Relaxed structures: Zn3Se2Te

In Zn3Se2Te, a fraction x of the Te atoms was replaced by S. Every composition used one cell of 12 atoms with 2 of these sites, and the atoms and the lattice relaxed.

Zn3Se2Te (F222), relaxed in PBEsol (VASP):
{"group": "F222", "cell": {"a": 5.793, "b": 5.794, "c": 17.291}, "sites": [["Se", "8h", 0.25, 0.25, 0.0789], ["Te", "4d", 0.25, 0.25, 0.75], ["Zn", "4b", 0, 0, 0.5], ["Zn", "8g", 0, 0, 0.1582]]}

Zn3Se2Te (F222), relaxed in OFR2 (VASP):
{"group": "F222", "cell": {"a": 5.781, "b": 5.794, "c": 17.228}, "sites": [["Se", "8h", 0.25, 0.25, 0.5789], ["Te", "4c", 0.25, 0.25, 0.25], ["Zn", "4b", 0, 0, 0.5], ["Zn", "8g", 0, 0, 0.1582]]}

Zn3Se2Te (started in F222), relaxed in r2SCAN (GPAW):
{"group": "I-4m2", "cell": {"a": 4.109, "c": 17.328}, "sites": [["Se", "4f", 0, 0.5, 0.5789], ["Te", "2c", 0, 0.5, 0.25], ["Zn", "2b", 0, 0, 0.5], ["Zn", "4e", 0, 0, 0.1583]]}

Zn6Se4TeS (C222), relaxed in OFR2 (VASP):
{"group": "C222", "cell": {"a": 5.663, "b": 16.962, "c": 5.659}, "sites": [["S", "2b", 0, 0.5, 0], ["Se", "4g", 0, 0.1687, 0], ["Se", "4h", 0, 0.3339, 0.5], ["Te", "2d", 0, 0, 0.5], ["Zn", "4k", 0.25, 0.25, 0.2574], ["Zn", "8l", 0.2338, 0.4155, 0.7692]]}

Zn6Se4TeS (C222), relaxed in r2SCAN (GPAW):
{"group": "C222", "cell": {"a": 5.681, "b": 17.026, "c": 5.677}, "sites": [["S", "2b", 0, 0.5, 0], ["Se", "4g", 0, 0.1688, 0], ["Se", "4h", 0, 0.334, 0.5], ["Te", "2d", 0, 0, 0.5], ["Zn", "4k", 0.25, 0.25, 0.2584], ["Zn", "8l", 0.234, 0.4155, 0.7695]]}

Zn3Se2S (I-4m2), relaxed in PBEsol (VASP):
{"group": "I-4m2", "cell": {"a": 3.922, "c": 16.624}, "sites": [["S", "2c", 0, 0.5, 0.25], ["Se", "4f", 0, 0.5, 0.5863], ["Zn", "2b", 0, 0, 0.5], ["Zn", "4e", 0, 0, 0.1727]]}

Zn3Se2S (I-4m2), relaxed in r2SCAN (GPAW):
{"group": "I-4m2", "cell": {"a": 3.931, "c": 16.665}, "sites": [["S", "2c", 0, 0.5, 0.25], ["Se", "4f", 0, 0.5, 0.5862], ["Zn", "2b", 0, 0, 0.5], ["Zn", "4e", 0, 0, 0.1725]]}
